Crystal record: Ge2ZrNbO6 (Amm2)

This crystal was built from Ge2ZrTiO6 (Amm2; itself made from PbZrO3 by substitution) by replacing Ti by Nb.

How was it computed?
VASP relaxed the cell in r2SCAN, with PBE PAW potentials (O, Ge_d, Zr_sv, Nb_sv), a 520 eV cutoff, Gaussian smearing of 0.1 eV. A copy was also relaxed with PBE (VASP) and the machine-learned potential MACE-MPA-0.

Computing times, on virtual CPUs of a shared server
Method | k-points | One run
r2SCAN (VASP) | 5×8×8 | 3.8 min on 2 CPUs
PBE (VASP) | 5×8×8 | 5.2 min on 1 CPU
SCAN (VASP) | 5×8×8 | 7.7 min on 2 CPUs
MACE-MPA-0 | n/a | under 1 s on 1 CPU
One run is the wall time to compute the 10-atom cell from scratch, at fixed geometry with those k-points, plus any analysis of its bands, orbitals and charges, which differs between methods.

A machine-learned potential finds that this structure, once disturbed, distorts and gains at least 69 meV per atom. The density of states is a broadened average over interpolated bands, and can be 20% or more from the value at the Fermi level itself.

Where are the atoms?
The crystal is orthorhombic (Amm2). Its primitive cell in POSCAR format:
Ge2ZrNbO6
1.0
8.1968 0 0
0 2.8896 2.9078
0 -2.8896 2.9078
O Nb Ge Zr
6 1 2 1
Direct
0 0.0612 0.581
0 0.581 0.0612
0.7466 0.5774 0.5774
0.5 0.015 0.5838
0.5 0.5838 0.015
0.2534 0.5774 0.5774
0 0.5281 0.5281
0.7282 0.9003 0.9003
0.2718 0.9003 0.9003
0.5 0.4895 0.4895

What is known of its stability?
At 0 K, MACE-MPA-0 finds no imaginary vibration in a supercell of 40 atoms.

What does the calculation predict?
Method | Formation energy (eV/atom) | Volume per atom (Å³) | Bulk modulus (GPa) | Density of states at E_F (states/eV per atom)
r2SCAN | −2.222 | 13.77 | n/a | 0.35
PBE | −2.071 | 14.13 | n/a | 0.35
MACE-MPA-0 | −2.236 | 14.53 | 80 | n/a

It has no band gap in r2SCAN, and the states at the Fermi level are mainly Nb d.